Computed properties of LuInGa2O6 (P-3m1)

This crystal was built from LuGaO3 (P63/mmc) by replacing 50% of the Lu by Sc in an ordered pattern, then replacing Sc by In.

Structure relaxed by PBEsol in the program VASP. Also run on that structure: the hybrid HSE06 (VASP). Relaxed separately: the machine-learned potential SevenNet-l3i5.

Computing times, on virtual CPUs of a shared server
Method | k-points | One run
PBEsol (VASP) | 8×8×2 | 2.3 min on 1 CPU
r2SCAN+rVV10 (VASP) | 8×8×2 | 8.1 min on 1 CPU
HSE06 (VASP) | 5×5×1 | 9.2 min on 2 CPUs
SevenNet-l3i5 | n/a | under 1 s on 1 CPU
One run is the wall time to compute the 10-atom cell from scratch, at fixed geometry with those k-points, plus any analysis of its bands, orbitals and charges, which differs between methods.

The HSE06 k-mesh misses a band edge, which was reached by a step of 0.10 eV along the PBEsol bands. PBEsol (VASP): With the Lu_3 pseudopotential, Lu's bonds to O and F come out up to about 1% shorter than in all-electron runs with the same functional, and volumes up to 4% smaller.

Property | Method and value
Band gap (eV) | PBEsol gives 1.91, HSE06 gives 3.60
Formation energy (eV/atom) | PBEsol gives −2.365, SevenNet-l3i5 gives −2.247
Volume per atom (Å³) | PBEsol gives 11.64, SevenNet-l3i5 gives 12.06
Bulk modulus (GPa) | SevenNet-l3i5 gives 167
Harmonic-mean electron mass (m_e) | PBEsol gives 0.273
Harmonic-mean hole mass (m_e) | PBEsol gives 1.99

In PBEsol the gap is indirect; the valence edge is mainly O p; the conduction edge is mainly O s, Ga s and In s. In ABINIT, PBEsol gives a band gap of 1.69 eV.

At 0 K, SevenNet-l3i5 finds it unstable, with imaginary vibration in a supercell of 40 atoms (down to 36i cm⁻¹).

data_LuInGa2O6
_symmetry_space_group_name_H-M 'P-3m1'
_symmetry_Int_Tables_number 164
_cell_length_a 3.372
_cell_length_b 3.372
_cell_length_c 11.823
_cell_angle_alpha 90
_cell_angle_beta 90
_cell_angle_gamma 120
loop_
_atom_site_label
_atom_site_fract_x
_atom_site_fract_y
_atom_site_fract_z
O1 0.3333 0.6667 0.4129
O2 0 0 0.2459
O3 0.3333 0.6667 0.0854
Ga1 0.3333 0.6667 0.2481
In1 0 0 0.5
Lu1 0 0 0

Lu has 6 O at 2.19 Å; In has 6 O at 2.20 Å; Ga has 5 O at 1.92 to 1.95 Å.